Relaxed structures: HfCuIn

Biaxial strain was applied to HfCuIn in the (0001) plane. Positive strain is tensile. Indices refer to the conventional cell of the ordered crystal (P-62m). The atoms and the rest of the lattice relaxed, so that the only stress is the imposed one.

HfCuIn (P-62m), relaxed in BLYP (VASP):
{"group": "P-62m", "cell": {"a": 6.993, "c": 4.108}, "sites": [["Cu", "1a", 0, 0, 0], ["Cu", "2d", "1/3", "2/3", 0.5], ["Hf", "3f", 0, 0.5826, 0], ["In", "3g", 0, 0.2586, 0.5]]}

HfCuIn (P-62m), relaxed in r2SCAN-L (VASP):
{"group": "P-62m", "cell": {"a": 6.833, "c": 4.049}, "sites": [["Cu", "1a", 0, 0, 0], ["Cu", "2d", "1/3", "2/3", 0.5], ["Hf", "3f", 0, 0.5804, 0], ["In", "3g", 0, 0.2559, 0.5]]}

HfCuIn (P-62m), +0.5% biaxial strain in the (0001) plane, relaxed in r2SCAN (VASP):
{"group": "P-62m", "cell": {"a": 6.838, "c": 4.011}, "sites": [["Cu", "1a", 0, 0, 0], ["Cu", "2d", "1/3", "2/3", 0.5], ["Hf", "3f", 0, 0.5813, 0], ["In", "3g", 0, 0.2561, 0.5]]}

HfCuIn (P-62m), +0.5% biaxial strain in the (0001) plane, relaxed in PBEsol (GPAW):
{"group": "P-62m", "cell": {"a": 6.818, "c": 3.96}, "sites": [["Cu", "1a", 0, 0, 0], ["Cu", "2d", "1/3", "2/3", 0.5], ["Hf", "3f", 0, 0.5831, 0], ["In", "3g", 0, 0.2565, 0.5]]}

HfCuIn (P-62m), +0.5% biaxial strain in the (0001) plane, relaxed in BLYP (VASP):
{"group": "P-62m", "cell": {"a": 7.027, "c": 4.083}, "sites": [["Cu", "1a", 0, 0, 0], ["Cu", "2d", "1/3", "2/3", 0.5], ["Hf", "3f", 0, 0.584, 0], ["In", "3g", 0, 0.259, 0.5]]}

HfCuIn (P-62m), +0.5% biaxial strain in the (0001) plane, relaxed in r2SCAN-L (VASP):
{"group": "P-62m", "cell": {"a": 6.867, "c": 4.026}, "sites": [["Cu", "1a", 0, 0, 0], ["Cu", "2d", "1/3", "2/3", 0.5], ["Hf", "3f", 0, 0.5816, 0], ["In", "3g", 0, 0.2562, 0.5]]}

HfCuIn (P-62m), +1% biaxial strain in the (0001) plane, relaxed in r2SCAN (VASP):
{"group": "P-62m", "cell": {"a": 6.873, "c": 3.985}, "sites": [["Cu", "1a", 0, 0, 0], ["Cu", "2d", "1/3", "2/3", 0.5], ["Hf", "3f", 0, 0.5825, 0], ["In", "3g", 0, 0.2564, 0.5]]}

HfCuIn (P-62m), +1% biaxial strain in the (0001) plane, relaxed in PBEsol (GPAW):
{"group": "P-62m", "cell": {"a": 6.851, "c": 3.935}, "sites": [["Cu", "1a", 0, 0, 0], ["Cu", "2d", "1/3", "2/3", 0.5], ["Hf", "3f", 0, 0.5845, 0], ["In", "3g", 0, 0.257, 0.5]]}

HfCuIn (P-62m), +1% biaxial strain in the (0001) plane, relaxed in BLYP (VASP):
{"group": "P-62m", "cell": {"a": 7.062, "c": 4.057}, "sites": [["Cu", "1a", 0, 0, 0], ["Cu", "2d", "1/3", "2/3", 0.5], ["Hf", "3f", 0, 0.5853, 0], ["In", "3g", 0, 0.2595, 0.5]]}

HfCuIn (P-62m), +1% biaxial strain in the (0001) plane, relaxed in r2SCAN-L (VASP):
{"group": "P-62m", "cell": {"a": 6.901, "c": 3.999}, "sites": [["Cu", "1a", 0, 0, 0], ["Cu", "2d", "1/3", "2/3", 0.5], ["Hf", "3f", 0, 0.5831, 0], ["In", "3g", 0, 0.2567, 0.5]]}

HfCuIn (P-62m), +1.5% biaxial strain in the (0001) plane, relaxed in r2SCAN (VASP):
{"group": "P-62m", "cell": {"a": 6.907, "c": 3.959}, "sites": [["Cu", "1a", 0, 0, 0], ["Cu", "2d", "1/3", "2/3", 0.5], ["Hf", "3f", 0, 0.5838, 0], ["In", "3g", 0, 0.2569, 0.5]]}

HfCuIn (P-62m), +1.5% biaxial strain in the (0001) plane, relaxed in PBEsol (GPAW):
{"group": "P-62m", "cell": {"a": 6.885, "c": 3.91}, "sites": [["Cu", "1a", 0, 0, 0], ["Cu", "2d", "1/3", "2/3", 0.5], ["Hf", "3f", 0, 0.5859, 0], ["In", "3g", 0, 0.2575, 0.5]]}

HfCuIn (P-62m), +1.5% biaxial strain in the (0001) plane, relaxed in BLYP (VASP):
{"group": "P-62m", "cell": {"a": 7.097, "c": 4.032}, "sites": [["Cu", "1a", 0, 0, 0], ["Cu", "2d", "1/3", "2/3", 0.5], ["Hf", "3f", 0, 0.5868, 0], ["In", "3g", 0, 0.2601, 0.5]]}

HfCuIn (P-62m), +1.5% biaxial strain in the (0001) plane, relaxed in r2SCAN-L (VASP):
{"group": "P-62m", "cell": {"a": 6.935, "c": 3.965}, "sites": [["Cu", "1a", 0, 0, 0], ["Cu", "2d", "1/3", "2/3", 0.5], ["Hf", "3f", 0, 0.5847, 0], ["In", "3g", 0, 0.2572, 0.5]]}

HfCuIn (P-62m), +1.5% biaxial strain in the (0001) plane, other dimensions held, relaxed in r2SCAN (VASP):
{"group": "P-62m", "cell": {"a": 6.907, "c": 4.033}, "sites": [["Cu", "1a", 0, 0, 0], ["Cu", "2d", "1/3", "2/3", 0.5], ["Hf", "3f", 0, 0.5816, 0], ["In", "3g", 0, 0.2564, 0.5]]}

HfCuIn (P-62m), +1.5% biaxial strain in the (0001) plane, other dimensions held, relaxed in PBEsol (GPAW):
{"group": "P-62m", "cell": {"a": 6.885, "c": 3.986}, "sites": [["Cu", "1a", 0, 0, 0], ["Cu", "2d", "1/3", "2/3", 0.5], ["Hf", "3f", 0, 0.5835, 0], ["In", "3g", 0, 0.2569, 0.5]]}

HfCuIn (P-62m), +1.5% biaxial strain in the (0001) plane, other dimensions held, relaxed in BLYP (VASP):
{"group": "P-62m", "cell": {"a": 7.097, "c": 4.108}, "sites": [["Cu", "1a", 0, 0, 0], ["Cu", "2d", "1/3", "2/3", 0.5], ["Hf", "3f", 0, 0.5844, 0], ["In", "3g", 0, 0.2596, 0.5]]}

HfCuIn (P-62m), +1.5% biaxial strain in the (0001) plane, other dimensions held, relaxed in r2SCAN-L (VASP):
{"group": "P-62m", "cell": {"a": 6.935, "c": 4.049}, "sites": [["Cu", "1a", 0, 0, 0], ["Cu", "2d", "1/3", "2/3", 0.5], ["Hf", "3f", 0, 0.582, 0], ["In", "3g", 0, 0.2566, 0.5]]}
